Relaxed structures: Ga3Al3PAs5

In Ga3Al3PAs5, one As atom in 10 (site 2 of 5) was replaced by Si or S. All runs used one cell of 24 atoms, in which the atoms and the lattice relaxed.

Ga3Al3PAs5 (P1), relaxed in r2SCAN:
24
Lattice="-2.3023 -3.9872 6.5118 2.3021 -3.9871 -6.5119 10.3521 1.9939 -0.0028" pbc="T T T"
Ga 2.362 -3.987 -6.486
Ga 4.589 -3.987 -3.31
Al 8.057 -1.993 -3.251
As 6.893 -3.987 -2.456
As 3.452 -5.981 -2.438
As 3.452 -1.994 -2.438
As 10.364 -1.993 -2.429
Al 3.399 -5.981 0.033
Ga 0.06 -3.987 0.026
Al 6.891 -3.987 -0.011
Al 3.399 -1.994 0.033
Al 6.891 0 -0.011
As 5.733 -5.98 0.815
P 2.305 -3.987 0.813
As 9.215 -3.987 0.802
As 5.733 -1.993 0.815
P 2.305 0 0.813
As 9.215 0.001 0.803
Ga -1.144 -5.981 3.25
Ga 2.287 -3.987 3.202
Ga -1.144 -1.993 3.25
Al 5.755 -1.993 3.261
As 4.59 -3.987 4.056
As 8.062 -1.993 4.082

Ga3Al3PAs5 (P1), relaxed in PBEsol:
24
Lattice="-2.3004 -3.9827 6.5048 2.3 -3.9826 -6.5048 10.3388 1.9918 -0.0043" pbc="T T T"
Ga 2.362 -3.982 -6.477
Ga 4.582 -3.983 -3.309
Al 8.05 -1.991 -3.247
As 6.88 -3.982 -2.457
As 3.448 -5.975 -2.437
As 3.448 -1.992 -2.437
As 10.355 -1.991 -2.425
Al 3.392 -5.974 0.034
Ga 0.062 -3.983 0.028
Al 6.882 -3.982 -0.013
Al 3.392 -1.992 0.034
Al 6.882 0.001 -0.013
As 5.724 -5.973 0.814
P 2.3 -3.983 0.813
As 9.205 -3.982 0.799
As 5.725 -1.991 0.814
P 2.3 0 0.814
As 9.205 0.001 0.799
Ga -1.144 -5.974 3.245
Ga 2.281 -3.983 3.196
Ga -1.144 -1.991 3.245
Al 5.75 -1.991 3.258
As 4.58 -3.982 4.048
As 8.055 -1.991 4.079

Ga3Al3PAs5 (started in P1), relaxed in HSE06:
{"group": "Cm", "cell": {"a": 20.748, "b": 3.993, "c": 6.916, "beta": 109.46}, "sites": [["Al", "2a", 0.1663, 0, 0.499], ["Al", "2a", 0.1673, 0.5, 0.0013], ["Al", "2a", 0.3352, 0, 0.9946], ["As", "2a", 0.0409, 0, 0.3728], ["As", "2a", 0.0412, 0.5, 0.8764], ["As", "2a", 0.2089, 0.5, 0.3769], ["As", "2a", 0.2092, 0, 0.8746], ["As", "2a", 0.3749, 0, 0.3741], ["Ga", "2a", 0.3348, 0.5, 0.5082], ["Ga", "2a", 0.4967, 0.5, 0.9961], ["Ga", "2a", 0.4998, 0, 0.5008], ["P", "2a", 0.3747, 0.5, 0.8753]]}

Si substituting for As (site 2 of 5) in Ga3Al3PAs5 (P1), 1 in 10, relaxed in r2SCAN:
24
Lattice="-2.3073 -3.9932 6.5246 2.2994 -3.9533 -6.503 10.396 1.9969 0.0047" pbc="T T T"
Ga 2.361 -3.954 -6.477
P 4.595 -3.952 -5.69
Ga 4.667 -3.972 -3.293
Ga 1.186 -1.978 -3.25
Al 8.094 -1.998 -3.235
As 3.445 -5.939 -2.426
Si 6.884 -3.945 -2.438
As 3.468 -1.984 -2.432
As 10.405 -1.956 -2.413
Al 3.402 -5.966 0.049
Ga 0.06 -3.974 0.041
Al 6.927 -3.979 -0.007
Al 3.406 -1.981 0.042
Al 6.912 0.007 -0.001
As 5.74 -5.949 0.841
P 2.307 -3.972 0.829
As 9.246 -3.961 0.835
As 5.745 -1.982 0.828
As 9.243 0.011 0.813
Ga 2.292 -3.98 3.22
Ga -1.144 -2.001 3.257
Al 5.783 -1.974 3.285
As 4.601 -3.977 4.072
As 8.09 -1.991 4.097

Si substituting for As (site 2 of 5) in Ga3Al3PAs5 (P1), 1 in 10, relaxed in PBEsol:
24
Lattice="-2.3051 -3.9822 6.5141 2.2978 -3.9471 -6.4953 10.3833 1.9918 0.0041" pbc="T T T"
Ga 2.36 -3.947 -6.469
P 4.588 -3.947 -5.682
Ga 4.66 -3.965 -3.294
Ga 1.188 -1.974 -3.246
Al 8.086 -1.997 -3.228
As 3.442 -5.926 -2.427
Si 6.872 -3.94 -2.439
As 3.467 -1.984 -2.43
As 10.396 -1.953 -2.409
Al 3.396 -5.953 0.048
Ga 0.063 -3.966 0.041
Al 6.92 -3.967 -0.014
Al 3.4 -1.977 0.043
Al 6.903 0.005 -0.004
As 5.733 -5.935 0.838
P 2.303 -3.964 0.828
As 9.235 -3.953 0.831
As 5.737 -1.981 0.828
As 9.232 0.011 0.809
Ga 2.289 -3.971 3.213
Ga -1.143 -1.996 3.251
Al 5.776 -1.963 3.281
As 4.593 -3.967 4.06
As 8.082 -1.988 4.091

S substituting for As (site 2 of 5) in Ga3Al3PAs5 (P1), 1 in 10, relaxed in r2SCAN:
24
Lattice="-2.2908 -3.9943 6.4945 2.2864 -3.9851 -6.4904 10.3308 2.0005 0.01" pbc="T T T"
Ga 4.486 -3.977 -3.327
Al 8.035 -1.991 -3.221
S 6.913 -3.981 -2.418
As 3.432 -1.972 -2.423
As 10.324 -2.008 -2.404
Al 3.385 -5.98 0.041
Ga 0.054 -3.989 0.028
Al 6.895 -3.986 0.008
Al 3.381 -1.997 0.033
Ga 0.072 -0.004 0.029
Al 6.895 0.001 0.01
As 5.718 -5.986 0.82
P 2.297 -3.989 0.803
As 9.201 -3.987 0.804
As 5.715 -1.987 0.82
P 2.331 0.002 0.796
As 9.211 0.007 0.815
Ga 2.279 -3.996 3.179
Ga -1.122 -1.995 3.243
Ga 9.152 -3.992 3.254
Al 5.751 -1.994 3.279
As 4.571 -3.991 4.064
As 1.177 -2.009 4.08
As 8.045 -1.973 4.086

S substituting for As (site 2 of 5) in Ga3Al3PAs5 (P1), 1 in 10, relaxed in PBEsol:
24
Lattice="-2.2936 -3.9894 6.4918 2.2915 -3.9825 -6.4883 10.313 1.9956 -0.0023" pbc="T T T"
Ga 4.495 -3.976 -3.323
Al 8.023 -1.993 -3.229
S 6.89 -3.98 -2.434
As 3.425 -1.975 -2.428
As 10.312 -2.011 -2.412
Al 3.376 -5.972 0.038
Ga 0.056 -3.982 0.029
Al 6.882 -3.983 -0.008
Al 3.373 -1.998 0.03
Ga 0.078 -0.004 0.034
Al 6.884 0.001 0.001
As 5.707 -5.982 0.81
P 2.292 -3.986 0.801
As 9.19 -3.986 0.787
As 5.706 -1.986 0.813
P 2.33 0.002 0.801
As 9.199 0.006 0.802
Ga 2.268 -3.995 3.171
Ga 9.125 -3.994 3.233
Ga -1.121 -1.989 3.238
Al 5.742 -1.993 3.273
As 4.555 -3.989 4.054
As 1.174 -2.007 4.075
As 8.039 -1.972 4.08

S substituting for As (site 2 of 5) in Ga3Al3PAs5 (P1), 1 in 10, relaxed in HSE06:
24
Lattice="-2.2994 -3.9795 6.508 2.3061 -3.9794 -6.5055 10.3543 1.9811 -0.0029" pbc="T T T"
Ga 2.377 -3.981 -6.468
Ga 4.523 -3.974 -3.327
Al 8.061 -1.998 -3.246
S 6.927 -3.986 -2.441
As 3.446 -1.98 -2.424
As 10.353 -2.016 -2.426
Al 3.403 -5.961 0.042
Ga 0.066 -3.974 0.024
Al 6.915 -3.984 -0.004
Al 3.399 -1.999 0.038
Al 6.912 -0.006 -0.009
As 5.74 -5.981 0.809
P 2.313 -3.982 0.803
As 9.225 -3.987 0.79
As 5.735 -1.99 0.812
P 2.336 -0.001 0.809
As 9.228 -0.008 0.804
Ga 2.289 -3.987 3.181
Ga 9.177 -3.992 3.238
Ga -1.133 -1.986 3.244
Al 5.767 -1.998 3.267
As 4.585 -3.989 4.058
As 1.171 -2.002 4.088
As 8.062 -1.982 4.091
